Computed properties of K2PbGeO4 (C2)

This crystal was derived from Cs2PbGeO4 (C2; itself made from RbSbO2 by substitution) by replacing Cs by K.

r2SCAN: meta-GGA DFT (VASP), gave the structure
PBE0@PBE: hybrid DFT (GPAW), at the r2SCAN geometry
PBEsol: plane-wave DFT (Quantum ESPRESSO), relaxed for itself

Computing times, on virtual CPUs of a shared Intel Xeon server
Method | k-points | One run
r2SCAN (VASP) | 4×4×5 | not given
PBEsol (Quantum ESPRESSO) | 4×4×5 | 2.9 min on 2 CPUs
mBJ (VASP) | 4×4×5 | not given
PBE0@PBE (GPAW) | 3×3×3 | not given
One run is the wall time to compute the 8-atom cell from scratch, at fixed geometry with those k-points, plus any analysis of its bands, orbitals and charges, which differs between methods.

An atom moved by 0.8 Å as the cell relaxed, so its bonds may not be those that it was built with. The cell's proportions changed by 59% as it relaxed. The PBE0@PBE k-mesh misses a band edge, which was reached by a step of 0.14 eV along the r2SCAN bands. Spin-orbit coupling is left out of the properties listed below, though the crystal holds Pb.

data_K2PbGeO4
_symmetry_space_group_name_H-M 'C2'
_symmetry_Int_Tables_number 5
_cell_length_a 7.997
_cell_length_b 7.306
_cell_length_c 5.96
_cell_angle_alpha 90
_cell_angle_beta 126.01
_cell_angle_gamma 90
loop_
_atom_site_label
_atom_site_fract_x
_atom_site_fract_y
_atom_site_fract_z
O1 0.1247 0.8244 0.3204
O2 0.1889 0.0912 0.0258
Ge1 0 0.9494 0
K1 0 0.1545 0.5
K2 0 0.4253 0
Pb1 0 0.6395 0.5

At 0 K, the machine-learned potential SevenNet-0+D3(BJ) finds no imaginary vibration in a supercell of 64 atoms.

Property | r2SCAN | PBE0@PBE | PBEsol
Band gap (eV) | 3.28 | 4.79 | 2.81
Formation energy (eV/atom) | −1.727 | n/a | −1.603
Volume per atom (Å³) | 17.61 | n/a | 17.42
Harmonic-mean electron mass (m_e) | 1.240 | n/a | 1.347

In r2SCAN the gap is indirect; the valence edge is mainly O p and Pb s; the conduction edge is mainly Pb p and O p.